Relaxed structures: In2Ga2SSe3

One point defect at a time was put into strained In2Ga2SSe3: Se-on-S antisite; Se vacancy (site 1 of 3); Se vacancy (site 2 of 3). The perfect cell has 32 atoms. Its lattice was held, and the atoms relaxed.

A neutral Se-on-S antisite in In2Ga2SSe3 (P3m1), under +1% of biaxial strain in the (0001) plane (on the ordered crystal's own axes), 32-atom cell, relaxed in PBE+D3(BJ):
{"group": "P3m1", "cell": {"a": 7.778, "c": 16.055}, "sites": [["Ga", "1a", 0, 0, 0.9171], ["Ga", "1b", "1/3", "2/3", 0.4105], ["Ga", "3d", 0.3397, 0.1699, 0.4106], ["Ga", "3d", 0.5002, 0.0004, 0.9167], ["In", "1a", 0, 0, 0.0801], ["In", "1b", "1/3", "2/3", 0.5741], ["In", "3d", 0.3352, 0.1676, 0.5738], ["In", "3d", 0.5004, 0.0009, 0.0797], ["S", "3d", 0.5003, 0.0006, 0.3509], ["Se", "1a", 0, 0, 0.3427], ["Se", "1a", 0, 0, 0.6573], ["Se", "1c", "2/3", "1/3", 0.1652], ["Se", "1c", "2/3", "1/3", 0.8462], ["Se", "3d", 0.0006, 0.5003, 0.6592], ["Se", "3d", 0.1665, 0.3331, 0.8467], ["Se", "3d", 0.1671, 0.3342, 0.1645]]}

A neutral Se vacancy (site 1 of 3) in In2Ga2SSe3 (P3m1), under +1% of biaxial strain in the (0001) plane (on the ordered crystal's own axes), 32-atom cell, relaxed in PBE+D3(BJ):
{"group": "P3m1", "cell": {"a": 7.778, "c": 16.055}, "sites": [["Ga", "1b", "1/3", "2/3", 0.9205], ["Ga", "1c", "2/3", "1/3", 0.4047], ["Ga", "3d", 0.1668, 0.3336, 0.4075], ["Ga", "3d", 0.3264, 0.1632, 0.9201], ["In", "1b", "1/3", "2/3", 0.0833], ["In", "1c", "2/3", "1/3", 0.5691], ["In", "3d", 0.1668, 0.3336, 0.5713], ["In", "3d", 0.2938, 0.1469, 0.0858], ["S", "1b", "1/3", "2/3", 0.3483], ["S", "3d", 0.3303, 0.1651, 0.347], ["Se", "1a", 0, 0, 0.8436], ["Se", "1b", "1/3", "2/3", 0.6565], ["Se", "3d", 0.335, 0.1675, 0.6554], ["Se", "3d", 0.5004, 0.0008, 0.8515], ["Se", "3d", 0.5024, 0.0047, 0.1645]]}

A neutral Se vacancy (site 2 of 3) in In2Ga2SSe3 (P3m1), under +1% of biaxial strain in the (0001) plane (on the ordered crystal's own axes), 32-atom cell, relaxed in PBE+D3(BJ):
{"group": "P3m1", "cell": {"a": 7.778, "c": 16.055}, "sites": [["Ga", "1b", "1/3", "2/3", 0.9135], ["Ga", "1c", "2/3", "1/3", 0.4125], ["Ga", "3d", 0.1667, 0.3334, 0.4103], ["Ga", "3d", 0.3148, 0.1574, 0.9137], ["In", "1b", "1/3", "2/3", 0.0766], ["In", "1c", "2/3", "1/3", 0.5772], ["In", "3d", 0.1665, 0.3331, 0.5738], ["In", "3d", 0.3293, 0.1647, 0.0799], ["S", "1b", "1/3", "2/3", 0.3508], ["S", "3d", 0.3346, 0.1673, 0.3516], ["Se", "1a", 0, 0, 0.1683], ["Se", "1b", "1/3", "2/3", 0.6583], ["Se", "3d", 0.0016, 0.5008, 0.1632], ["Se", "3d", 0.33, 0.165, 0.6602], ["Se", "3d", 0.5009, 0.0017, 0.8459]]}
